Relaxed structures: SiC

A uniaxial stress strained SiC along [0001]. Positive strain is tensile. The atoms and the rest of the lattice relaxed, so that the only stress is the imposed one.

SiC (R3m), -0.75% uniaxial strain along [0001], relaxed in PBEsol (VASP):
{"group": "R3m", "cell": {"a": 3.083, "c": 52.497}, "sites": [["C", "3a", 0, 0, 0.0357], ["C", "3a", 0, 0, 0.2262], ["C", "3a", 0, 0, 0.3215], ["C", "3a", 0, 0, 0.4644], ["C", "3a", 0, 0, 0.6073], ["C", "3a", 0, 0, 0.75], ["C", "3a", 0, 0, 0.8453], ["Si", "3a", 0, 0, 0.1904], ["Si", "3a", 0, 0, 0.2857], ["Si", "3a", 0, 0, 0.4285], ["Si", "3a", 0, 0, 0.5714], ["Si", "3a", 0, 0, 0.7142], ["Si", "3a", 0, 0, 0.8095], ["Si", "3a", 0, 0, 0.9999]]}

SiC (R3m), +1.5% uniaxial strain along [0001], other dimensions held, relaxed in PBEsol (VASP):
{"group": "R3m", "cell": {"a": 3.081, "c": 53.687}, "sites": [["C", "3a", 0, 0, 0.0356], ["C", "3a", 0, 0, 0.2261], ["C", "3a", 0, 0, 0.3214], ["C", "3a", 0, 0, 0.4643], ["C", "3a", 0, 0, 0.6072], ["C", "3a", 0, 0, 0.7499], ["C", "3a", 0, 0, 0.8452], ["Si", "3a", 0, 0, 0.0001], ["Si", "3a", 0, 0, 0.1905], ["Si", "3a", 0, 0, 0.2858], ["Si", "3a", 0, 0, 0.4286], ["Si", "3a", 0, 0, 0.5715], ["Si", "3a", 0, 0, 0.7143], ["Si", "3a", 0, 0, 0.8096]]}
